Computed properties of GdZn2Ge2 (I4/mmm)

This crystal was modelled from GdCu2Ge2 (I4/mmm) by replacing Cu by Zn.

Structure relaxed by PBEsol in the program VASP. Also run on that structure: r2SCAN (VASP). Relaxed separately: the machine-learned potential PET-OMat-S.

Computing times, on virtual CPUs of a shared Intel Xeon server
Method | k-points | One run
PBEsol (VASP) | 10×10×10 | 3.1 min on 12 CPUs
r2SCAN (VASP) | 10×10×10 | 10 min on 8 CPUs
PET-OMat-S | n/a | under 1 s on 1 CPU
One run is the wall time to compute the 5-atom cell from scratch, at fixed geometry with those k-points, plus any analysis of its bands, orbitals and charges, which differs between methods.

PBEsol: Without U the 4f levels lie too near the Fermi level. r2SCAN: Without U the 4f levels lie too near the Fermi level. The density of states is a broadened average over interpolated bands, and can be 20% or more from the value at the Fermi level itself. The spins were started parallel, and another order may lie lower.

The crystal is tetragonal (I4/mmm). Its primitive cell in extended XYZ format, in Å:
5
Lattice="0 -4.0191 0 -4.0191 0 0 2.0095 -2.0095 -5.6656" pbc="T T T"
Zn -2.01 -4.019 -2.833
Zn 0 -2.01 -2.833
Ge -2.01 -2.01 -1.268
Ge 0 -4.019 -4.398
Gd 0 0 0

Property | Method and value
Formation energy (eV/atom) | PBEsol gives −0.422, PET-OMat-S gives −0.376
Spin moment per atom (μB) | PBEsol gives 1.39, r2SCAN gives 1.42
Volume per atom (Å³) | PBEsol gives 18.30, PET-OMat-S gives 19.35
Bulk modulus (GPa) | PET-OMat-S gives 65
Density of states at E_F (states/eV per atom) | PBEsol gives 0.38, r2SCAN gives 0.30

It has no band gap in PBEsol, and the states at the Fermi level are mainly Gd f and Ge p.

At 0 K, PET-OMat-S finds no imaginary vibration in a supercell of 40 atoms.